Relaxed structures: Sc3Ga2N5

Biaxial strain was applied to Sc3Ga2N5 in the (001) plane. Positive strain is tensile. The atoms and the rest of the lattice relaxed, so that the only stress is the imposed one.

Sc3Ga2N5 (I-4m2), -1.2% biaxial strain in the (001) plane, relaxed in r2SCAN (VASP):
{"group": "I-4m2", "cell": {"a": 3.301, "c": 24.096}, "sites": [["Ga", "4e", 0, 0, 0.2951], ["N", "2c", 0, 0.5, 0.25], ["N", "4f", 0, 0.5, 0.0535], ["N", "4f", 0, 0.5, 0.6595], ["Sc", "2b", 0, 0, 0.5], ["Sc", "4e", 0, 0, 0.1067]]}

Sc3Ga2N5 (I-4m2), -1.2% biaxial strain in the (001) plane, relaxed in PBEsol (VASP):
{"group": "I-4m2", "cell": {"a": 3.282, "c": 23.989}, "sites": [["Ga", "4e", 0, 0, 0.2046], ["N", "2d", 0, 0.5, 0.75], ["N", "4f", 0, 0.5, 0.159], ["N", "4f", 0, 0.5, 0.5533], ["Sc", "2a", 0, 0, 0], ["Sc", "4e", 0, 0, 0.3937]]}

Sc3Ga2N5 (I-4m2), -2.4% biaxial strain in the (001) plane, relaxed in r2SCAN (VASP):
{"group": "I-4m2", "cell": {"a": 3.26, "c": 24.418}, "sites": [["Ga", "4e", 0, 0, 0.2048], ["N", "2d", 0, 0.5, 0.75], ["N", "4f", 0, 0.5, 0.1594], ["N", "4f", 0, 0.5, 0.5534], ["Sc", "2a", 0, 0, 0], ["Sc", "4e", 0, 0, 0.3934]]}

Sc3Ga2N5 (I-4m2), -2.4% biaxial strain in the (001) plane, relaxed in PBEsol (VASP):
{"group": "I-4m2", "cell": {"a": 3.243, "c": 24.316}, "sites": [["Ga", "4e", 0, 0, 0.2046], ["N", "2d", 0, 0.5, 0.75], ["N", "4f", 0, 0.5, 0.1589], ["N", "4f", 0, 0.5, 0.5532], ["Sc", "2a", 0, 0, 0], ["Sc", "4e", 0, 0, 0.3938]]}

Sc3Ga2N5 (I-4m2), -3.6% biaxial strain in the (001) plane, relaxed in r2SCAN (VASP):
{"group": "I-4m2", "cell": {"a": 3.22, "c": 24.725}, "sites": [["Ga", "4e", 0, 0, 0.2952], ["N", "2c", 0, 0.5, 0.25], ["N", "4f", 0, 0.5, 0.0533], ["N", "4f", 0, 0.5, 0.6593], ["Sc", "2b", 0, 0, 0.5], ["Sc", "4e", 0, 0, 0.1064]]}

Sc3Ga2N5 (I-4m2), -3.6% biaxial strain in the (001) plane, relaxed in PBEsol (VASP):
{"group": "I-4m2", "cell": {"a": 3.203, "c": 24.628}, "sites": [["Ga", "4e", 0, 0, 0.2045], ["N", "2d", 0, 0.5, 0.75], ["N", "4f", 0, 0.5, 0.1588], ["N", "4f", 0, 0.5, 0.5531], ["Sc", "2a", 0, 0, 0], ["Sc", "4e", 0, 0, 0.3939]]}

Sc3Ga2N5 (I-4m2), -3.6% biaxial strain in the (001) plane, other dimensions held, relaxed in r2SCAN (VASP):
{"group": "I-4m2", "cell": {"a": 3.22, "c": 23.752}, "sites": [["Ga", "4e", 0, 0, 0.205], ["N", "2d", 0, 0.5, 0.75], ["N", "4f", 0, 0.5, 0.1598], ["N", "4f", 0, 0.5, 0.5535], ["Sc", "2a", 0, 0, 0], ["Sc", "4e", 0, 0, 0.3932]]}

Sc3Ga2N5 (I-4m2), -3.6% biaxial strain in the (001) plane, other dimensions held, relaxed in PBEsol (VASP):
{"group": "I-4m2", "cell": {"a": 3.203, "c": 23.644}, "sites": [["Ga", "4e", 0, 0, 0.2047], ["N", "2d", 0, 0.5, 0.75], ["N", "4f", 0, 0.5, 0.1593], ["N", "4f", 0, 0.5, 0.5533], ["Sc", "2a", 0, 0, 0], ["Sc", "4e", 0, 0, 0.3936]]}
